Ru2IrNi (I4/mmm)

This crystal was derived from Ru2IrCo (I4/mmm; itself made from Ir by substitution) by replacing Co by Ni.

Method
The geometry is from PBE (VASP, 450 eV cutoff) under symmetry constraints. Values from the machine-learned potential MACE-MPA-0 follow a separate relaxation.

Computing times, on virtual CPUs of a shared server
Method | k-points | One run
PBE (VASP) | 15×15×15 | not given
r2SCAN (GPAW) | 15×15×15 | 14 min on 8 CPUs
MACE-MPA-0 | n/a | under 1 s on 1 CPU
One run is the wall time to compute the 4-atom cell from scratch, at fixed geometry with those k-points, plus any analysis of its bands, orbitals and charges, which differs between methods.

The density of states is a broadened average over interpolated bands, and can be 20% or more from the value at the Fermi level itself. The properties listed below are for a state with no moment on Ni. The k-mesh alone can make changes of about 3% in the density of states, so its trend here is hardly resolved.

Structure
The crystal is tetragonal (I4/mmm). Its primitive cell in fractional coordinates:
a, b, c = 4.671, 4.671, 4.671 Å; α, β, γ = 133.17°, 133.17°, 68.39°
Ni 0 0 0
Ru 0.75 0.25 0.5
Ru 0.25 0.75 0.5
Ir 0.5 0.5 0

Properties
Formation energy (eV/atom): PBE gives 0.082, MACE-MPA-0 gives 0.066
Volume per atom (Å³): PBE gives 13.31, MACE-MPA-0 gives 13.42
Bulk modulus (GPa): MACE-MPA-0 gives 314
Density of states within 0.4 eV of E_F (states/eV per atom): PBE gives 1.36

It has no band gap in PBE, and the states at the Fermi level are mainly Ru d and Ni d.

Stability
At 0 K, MACE-MPA-0 finds no imaginary vibration in a supercell of 32 atoms. In PBE it is unstable against its elements.